ScLaInAlO6 (R3)

This crystal was modelled from ScBi2AlO6 (R3; itself made from ScBiO3 by substitution) by replacing 50% of the Bi by La in an ordered pattern, then replacing Bi by In.

LDA: plane-wave DFT (VASP), gave the structure
SevenNet-l3i5: machine-learned potential, relaxed for itself
r2SCAN: meta-GGA DFT (VASP), at the LDA geometry

Computing times, on virtual CPUs of a shared server
Method | k-points | Work | Runs | Total CPU time
LDA (VASP) | 7×7×7 | 5 cells of 10 atoms, relaxed | 47 | 2.8 h
r2SCAN (VASP) | 7×7×7 | 5 cells of 10 atoms, fixed geometry | 23 | 2.1 h
SevenNet-l3i5 | n/a | 5 cells of 10 atoms, relaxed, some with phonons and elastic constants | 181 | 7.2 min
This crystal was computed as one of a series. A total includes any relaxation, mostly from another method's geometry, and further runs for band edges, spin states, other properties or references, whose cells and meshes can differ.

The crystal is trigonal (R3). Its primitive cell in fractional coordinates:
a, b, c = 5.519, 5.519, 5.519 Å; α, β, γ = 58.13°, 58.13°, 58.13°
O 0.4394 0.8605 0.0875
O 0.3831 0.9541 0.5233
O 0.9541 0.5233 0.3831
O 0.8605 0.0875 0.4394
O 0.0875 0.4394 0.8605
O 0.5233 0.3831 0.9541
Al 0.2141 0.2141 0.2141
Sc 0.7197 0.7197 0.7197
La 0.974 0.974 0.974
In 0.5012 0.5012 0.5012

La has 6 O at 2.32 to 2.64 Å; Sc has 6 O at 2.05 to 2.10 Å; Al has 6 O at 1.88 to 1.95 Å.

At 0 K, SevenNet-l3i5 finds no imaginary vibration in a supercell of 80 atoms.

Band gap (eV): LDA gives 2.90, r2SCAN gives 3.60
Formation energy (eV/atom): LDA gives −3.270, SevenNet-l3i5 gives −2.844
Volume per atom (Å³): LDA gives 11.38, SevenNet-l3i5 gives 12.11
Bulk modulus (GPa): SevenNet-l3i5 gives 149
Harmonic-mean electron mass (m_e): LDA gives 0.452, r2SCAN gives 0.473

In LDA the gap is indirect; the valence edge is mainly O p; the conduction edge is mainly In s and O p.